Sc2FePd (P4/mmm)

This crystal was built from Sc2RuPd (P4/mmm) by replacing Ru by Fe.

How was it computed?
We optimised the atoms and lattice with plane-wave r2SCAN in our DFT code, keeping the symmetry. For comparison we relaxed it with the hybrid HSE06 (our DFT code), PBEsol (our DFT code) and the machine-learned potential MACE-MPA-0.

Computing times, on virtual CPUs of a shared AMD EPYC server
Method | k-points | One run
r2SCAN (our DFT code) | 12×12×6 | 31 s on 1 CPU
r2SCAN (VASP) | 12×12×6 | not given
PBEsol (our DFT code) | 12×12×6 | 19 s on 1 CPU
r2SCAN+SOC (VASP) | 12×12×6 | not given
rMS-RPBEl (VASP) | 12×12×6 | not given
r2SCAN (our DFT code, second run) | 12×12×6 | 23 s on 1 CPU
HSE06 (our DFT code) | 10×10×5 | 30 s on 4 CPUs
HISS (our DFT code) | 10×10×5 | 28 s on 4 CPUs
RPA@PBEsol (VASP) | n/a | not given
MACE-MPA-0 | n/a | under 1 s on 1 CPU
One run is the wall time to compute the 4-atom cell from scratch, at fixed geometry with those k-points, plus any analysis of its bands, orbitals and charges, which differs between methods. The RPA's time for a cell covers about twenty starts of its program, on the primitive cell and several k-meshes, which count as one run.

The properties listed below are for a state with no moment on Fe. The Fermi velocity is from interpolated bands, which at times puts it 10 to 20% too low. HSE06 tends to make a metal's bands too wide and its moments too large, so a GGA is often nearer to measurement. The density of states is a broadened average over interpolated bands, and can be 20% or more from the value at the Fermi level itself.

Where are the atoms?
data_Sc2FePd
_symmetry_space_group_name_H-M 'P4/mmm'
_symmetry_Int_Tables_number 123
_cell_length_a 3.193
_cell_length_b 3.193
_cell_length_c 6.377
_cell_angle_alpha 90
_cell_angle_beta 90
_cell_angle_gamma 90
loop_
_atom_site_label
_atom_site_fract_x
_atom_site_fract_y
_atom_site_fract_z
Sc1 0 0 0.2317
Fe1 0.5 0.5 0
Pd1 0.5 0.5 0.5

What is known of its stability?
At 0 K, r2SCAN finds no imaginary vibration at the zone centre. The RPA's numerical error is about 5 meV per atom in a crystal with a clear gap and 15 in one without (40 in a magnetic metal), or at times three times that, so it doesn't resolve smaller differences. Its formation energies count from magnetic elements whose own energies can be 0.1 to 0.2 eV per atom off. In RPA@PBEsol (VASP), at the r2SCAN geometry and so with some strain energy, this crystal's formation energy from the elements is −0.531 eV/atom.

What does the calculation predict?
Property | r2SCAN | HSE06 | PBEsol | MACE-MPA-0
Formation energy (eV/atom) | −0.448 | −0.422 | −0.548 | −0.527
Volume per atom (Å³) | 16.26 | 16.37 | 15.80 | 16.52
Bulk modulus (GPa) | n/a | 121 | 130 | 113
Density of states at E_F (states/eV per atom) | 0.23 | 0.19 | 0.33 | n/a
Highest phonon at Γ (cm⁻¹) | 332 | 336 | 330 | 238
Mean Fermi velocity (10⁵ m/s) | 5.8 | 7.1 | 4.7 | n/a

It has no band gap in r2SCAN. It has none in HSE06 or HISS either.